Computed properties of SrLiAl (P63/mmc)

This crystal was built from SrGaSn (P63/mmc) by replacing Ga by Li, then replacing Sn by Al.

PBEsol: plane-wave DFT (VASP), gave the structure
SevenNet-l3i5: machine-learned potential, relaxed for itself
LAK: meta-GGA DFT (VASP), at the PBEsol geometry

Computing times, on virtual CPUs of a shared server
Method | k-points | One run
PBEsol (VASP) | 7×7×2 | 3.1 min on 1 CPU
LAK (VASP) | 7×7×2 | 17 min on 1 CPU
SevenNet-l3i5 | n/a | under 1 s on 1 CPU
One run is the wall time to compute the 12-atom cell from scratch, at fixed geometry with those k-points, plus any analysis of its bands, orbitals and charges, which differs between methods.

The density of states is a broadened average over interpolated bands, and can be 20% or more from the value at the Fermi level itself. The orbitals' densities at the program's own Fermi level add up to more than the PBEsol density of states. Two such values in three are over 10% too low, and some by half.

The crystal is hexagonal (P63/mmc). Its primitive cell in extended XYZ format, in Å:
12
Lattice="-2.5371 4.3943 0 -2.5371 -4.3943 0 0 0 14.8764" pbc="T T T"
Li -2.537 1.465 12.805
Li -2.537 -1.465 5.367
Li -2.537 1.465 9.51
Li -2.537 -1.465 2.071
Sr 0 0 0
Sr 0 0 3.719
Sr 0 0 7.438
Sr 0 0 11.157
Al -2.537 -1.465 9.768
Al -2.537 1.465 2.33
Al -2.537 1.465 5.108
Al -2.537 -1.465 12.547

At 0 K, SevenNet-l3i5 finds it unstable, with imaginary vibration in a supercell of 48 atoms (down to 57i cm⁻¹).

Formation energy (eV/atom): PBEsol gives −0.049, SevenNet-l3i5 gives −0.060
Volume per atom (Å³): PBEsol gives 27.64, SevenNet-l3i5 gives 28.35
Bulk modulus (GPa): SevenNet-l3i5 gives 23
Density of states within 0.4 eV of E_F (states/eV per atom): PBEsol gives 0.72, LAK gives 0.63

It has no band gap in PBEsol, and the states at the Fermi level are mainly Al p and Sr d.